Crystal record: Sc3Pt2Sn3 (P-62m)

This crystal was modelled from Sc3Ir2Sn3 (P-62m) by replacing Ir by Pt.

Structure relaxed by r2SCAN in our DFT code. Also run on that structure: the hybrid HSE06 (our DFT code). Relaxed separately: PBEsol (our DFT code) and the machine-learned potential PET-OMat-S.

Computing times, on virtual CPUs of a shared AMD EPYC server
Method | k-points | One run
r2SCAN (our DFT code) | 6×6×12 | 76 s on 1 CPU
r2SCAN (VASP) | 6×6×12 | not given
PBEsol (our DFT code) | 6×6×12 | 52 s on 1 CPU
HSE06 (our DFT code) | 5×5×10 | 1.7 min on 6 CPUs
PET-OMat-S | n/a | under 1 s on 1 CPU
One run is the wall time to compute the 8-atom cell from scratch, at fixed geometry with those k-points, plus any analysis of its bands, orbitals and charges, which differs between methods.

HSE06 tends to make a metal's bands too wide and its moments too large, so a GGA is often nearer to measurement. The density of states is a broadened average over interpolated bands, and can be 20% or more from the value at the Fermi level itself.

Formation energy (eV/atom): r2SCAN gives −0.971, PBEsol gives −0.957, PET-OMat-S gives −0.914
Volume per atom (Å³): r2SCAN gives 20.41, PBEsol gives 19.88, PET-OMat-S gives 20.83
Bulk modulus (GPa): PBEsol gives 106, PET-OMat-S gives 89
Density of states at E_F (states/eV per atom): r2SCAN gives 0.44, HSE06 gives 0.35, PBEsol gives 0.48
Shear modulus (GPa): PBEsol gives 50, PET-OMat-S gives 42
Debye temperature from elasticity (K): PBEsol gives 286, PET-OMat-S gives 264
Highest phonon at Γ (cm⁻¹): PBEsol gives 239, PET-OMat-S gives 229

It has no band gap in r2SCAN. It has none in HSE06 either.

At 0 K, PBEsol finds an imaginary vibration in a supercell of 128 atoms, which may only come from too few k-points.

data_Sc3Pt2Sn3
_symmetry_space_group_name_H-M 'P-62m'
_symmetry_Int_Tables_number 189
_cell_length_a 7.442
_cell_length_b 7.442
_cell_length_c 3.404
_cell_angle_alpha 90
_cell_angle_beta 90
_cell_angle_gamma 120
loop_
_atom_site_label
_atom_site_fract_x
_atom_site_fract_y
_atom_site_fract_z
Sc1 0 0.4024 0
Sn1 0 0.7516 0.5
Pt1 0.3333 0.6667 0.5